Relaxed structures: Ag3Zn3Ga2

Films of Ag3Zn3Ga2 with (010) faces were cut to different thicknesses. Each has the bulk's composition, and bare surfaces. Indices refer to the conventional cell of the ordered crystal (C2/m). The in-plane lattice was held at the bulk's, and all atoms relaxed.

Ag3Zn3Ga2 (C2/m), relaxed in PBEsol:
{"group": "C2/m", "cell": {"a": 17.369, "b": 3.33, "c": 4.375, "beta": 92.95}, "sites": [["Ag", "2a", 0, 0, 0], ["Ag", "4i", 0.1206, 0, 0.5294], ["Ga", "4i", 0.2475, 0.5, 0.7509], ["Zn", "2d", 0, 0.5, 0.5], ["Zn", "4i", 0.1214, 0.5, 0.0374]]}

The (010) surface of Ag3Zn3Ga2 (C2/m), 5.1 Å film, relaxed in r2SCAN:
24
Lattice="4.3278 0.0148 0 -0.9132 17.342 0 0 0 16.3871" pbc="T T F"
Ga 3.451 4.368 6.538
Ga -0.036 12.989 6.538
Zn 2.164 0.007 6.576
Zn 0.318 2.097 6.592
Ag 1.859 6.574 6.574
Ag -0.457 8.671 6.62
Ag 1.555 10.782 6.574
Zn 3.097 15.26 6.592
Ag 0 0 8.194
Ag 2.466 2.142 8.194
Ga 1.275 4.423 8.194
Zn -0.332 6.485 8.194
Zn 1.707 8.678 8.194
Zn 3.747 10.871 8.194
Ga 2.139 12.934 8.194
Ag 0.948 15.215 8.194
Zn 2.164 0.007 9.811
Zn 0.318 2.097 9.795
Ga 3.451 4.368 9.849
Ag 1.859 6.574 9.813
Ag -0.457 8.671 9.767
Ag 1.555 10.782 9.813
Ga -0.036 12.989 9.849
Zn 3.097 15.26 9.795

The (010) surface of Ag3Zn3Ga2 (C2/m), 5.1 Å film, relaxed in PBEsol:
24
Lattice="4.381 0.0109 0 -0.9399 17.351 0 0 0 16.3871" pbc="T T F"
Ga 3.533 4.4 6.528
Ga -0.092 12.962 6.528
Ag 1.941 6.573 6.629
Ag 1.5 10.789 6.629
Zn 2.191 0.005 6.694
Zn 0.423 2.169 6.684
Ag -0.47 8.675 6.657
Zn 3.018 15.193 6.684
Ag 0 0 8.194
Ag 2.607 2.206 8.194
Ga 1.318 4.438 8.194
Zn -0.274 6.506 8.194
Zn 1.721 8.681 8.194
Zn 3.716 10.856 8.194
Ga 2.123 12.924 8.194
Ag 0.834 15.156 8.194
Zn 2.191 0.005 9.693
Zn 0.423 2.169 9.703
Ag -0.47 8.675 9.73
Zn 3.018 15.193 9.703
Ag 1.941 6.573 9.758
Ag 1.5 10.789 9.758
Ga 3.533 4.4 9.859
Ga -0.092 12.962 9.859

The (010) surface of Ag3Zn3Ga2 (C2/m), 6.8 Å film, relaxed in r2SCAN:
32
Lattice="4.3278 0.0148 0 -0.9132 17.342 0 0 0 18.0807" pbc="T T F"
Ag -0.457 8.671 6.371
Ga 3.121 4.35 6.539
Ag 1.746 6.589 6.468
Ag 1.669 10.768 6.468
Ga 0.294 13.007 6.539
Zn 2.164 0.007 6.7
Zn -0.057 2.108 6.735
Zn 3.472 15.249 6.735
Zn 3.886 6.632 8.033
Zn 1.707 8.678 8.018
Zn -0.471 10.725 8.033
Ga 0.891 4.416 8.219
Ga 2.523 12.941 8.219
Ag 0 0 8.271
Ag 2.105 2.083 8.321
Ag 1.309 15.274 8.321
Ag 1.766 6.603 9.759
Ag -0.457 8.671 9.81
Ag 1.649 10.754 9.759
Ga 2.98 4.27 9.862
Ga 0.435 13.087 9.862
Zn -0.014 2.054 10.047
Zn 3.429 15.303 10.047
Zn 2.164 0.007 10.062
Zn 3.929 6.578 11.345
Zn -0.514 10.779 11.345
Zn 1.707 8.678 11.381
Ga 0.751 4.336 11.542
Ga 2.664 13.021 11.542
Ag 2.125 2.097 11.612
Ag 1.289 15.26 11.612
Ag 0 0 11.71

The (010) surface of Ag3Zn3Ga2 (C2/m), 6.8 Å film, relaxed in PBEsol:
32
Lattice="4.381 0.0109 0 -0.9399 17.351 0 0 0 18.0807" pbc="T T F"
Ag -0.47 8.675 6.537
Ga 3.126 4.388 6.557
Ag 1.752 6.608 6.607
Ag 1.689 10.754 6.607
Ga 0.315 12.974 6.557
Zn 2.191 0.005 6.737
Zn -0.073 2.16 6.775
Zn 3.514 15.202 6.775
Zn 3.923 6.615 8.124
Zn 1.721 8.681 8.137
Zn -0.482 10.747 8.124
Ag 0 0 8.21
Ga 0.88 4.42 8.244
Ga 2.561 12.942 8.244
Ag 2.123 2.113 8.281
Ag 1.318 15.249 8.281
Ga 3.031 4.267 9.836
Ag 1.788 6.573 9.8
Ag 1.653 10.789 9.8
Ga 0.41 13.095 9.836
Zn 2.191 0.005 9.944
Ag -0.47 8.675 9.871
Zn -0.012 2.072 9.957
Zn 3.454 15.29 9.957
Zn 3.984 6.526 11.306
Zn 1.721 8.681 11.344
Zn -0.543 10.836 11.306
Ag 0 0 11.543
Ag 2.159 2.079 11.474
Ga 0.785 4.299 11.524
Ga 2.656 13.063 11.524
Ag 1.282 15.283 11.474

The (010) surface of Ag3Zn3Ga2 (C2/m), 8.5 Å film, relaxed in r2SCAN:
40
Lattice="4.3278 0.0148 0 -0.9132 17.342 0 0 0 19.7743" pbc="T T F"
Ga 3.218 4.417 6.358
Ga 0.196 12.94 6.358
Zn 2.164 0.007 6.517
Ag 1.792 6.648 6.531
Ag -0.457 8.671 6.543
Ag 1.623 10.709 6.531
Zn 0.173 2.247 6.608
Zn 3.241 15.11 6.608
Ag 0 0 7.916
Ga 1.084 4.453 8.078
Ga 2.331 12.904 8.078
Zn 3.919 6.57 8.174
Zn 1.707 8.678 8.176
Zn -0.505 10.787 8.174
Ag 2.29 2.123 8.27
Ag 1.125 15.234 8.27
Zn 2.164 0.007 9.887
Zn 0.13 1.881 9.887
Ga 3.297 4.294 9.887
Ag 1.792 6.562 9.887
Ag -0.457 8.671 9.887
Ag 1.622 10.795 9.887
Ga 0.117 13.062 9.887
Zn 3.285 15.476 9.887
Ag 2.29 2.123 11.504
Ag 1.125 15.234 11.504
Zn 3.919 6.57 11.6
Zn 1.707 8.678 11.599
Zn -0.505 10.787 11.6
Ga 1.084 4.453 11.696
Ga 2.331 12.904 11.696
Ag 0 0 11.859
Zn 0.173 2.247 13.166
Ag 1.792 6.648 13.243
Ag -0.457 8.671 13.231
Ag 1.623 10.709 13.243
Zn 3.241 15.11 13.166
Zn 2.164 0.007 13.257
Ga 3.218 4.417 13.416
Ga 0.196 12.94 13.416

The (010) surface of Ag3Zn3Ga2 (C2/m), 8.5 Å film, relaxed in PBEsol:
40
Lattice="4.381 0.0109 0 -0.9399 17.351 0 0 0 19.7743" pbc="T T F"
Ga 3.27 4.415 6.43
Ga 0.171 12.946 6.43
Zn 2.191 0.005 6.617
Zn 0.214 2.254 6.705
Ag 1.848 6.625 6.681
Ag -0.47 8.675 6.685
Ag 1.593 10.737 6.681
Zn 3.227 15.108 6.705
Ag 0 0 7.973
Ga 1.096 4.421 8.16
Zn 4.016 6.555 8.241
Zn 1.721 8.681 8.248
Zn -0.575 10.807 8.241
Ga 2.345 12.941 8.16
Ag 2.372 2.13 8.306
Ag 1.07 15.232 8.306
Zn 2.191 0.005 9.887
Zn 0.189 1.909 9.887
Ga 3.334 4.282 9.887
Ag 1.863 6.545 9.887
Ag -0.47 8.675 9.887
Ag 1.579 10.817 9.887
Ga 0.107 13.08 9.887
Zn 3.252 15.453 9.887
Ag 2.372 2.13 11.469
Zn 4.016 6.555 11.533
Zn 1.721 8.681 11.526
Zn -0.575 10.807 11.533
Ag 1.07 15.232 11.469
Ga 1.096 4.421 11.614
Ga 2.345 12.941 11.614
Ag 0 0 11.801
Zn 0.214 2.254 13.07
Ag 1.848 6.625 13.093
Ag -0.47 8.675 13.089
Ag 1.593 10.737 13.093
Zn 3.227 15.108 13.07
Zn 2.191 0.005 13.157
Ga 3.27 4.415 13.344
Ga 0.171 12.946 13.344
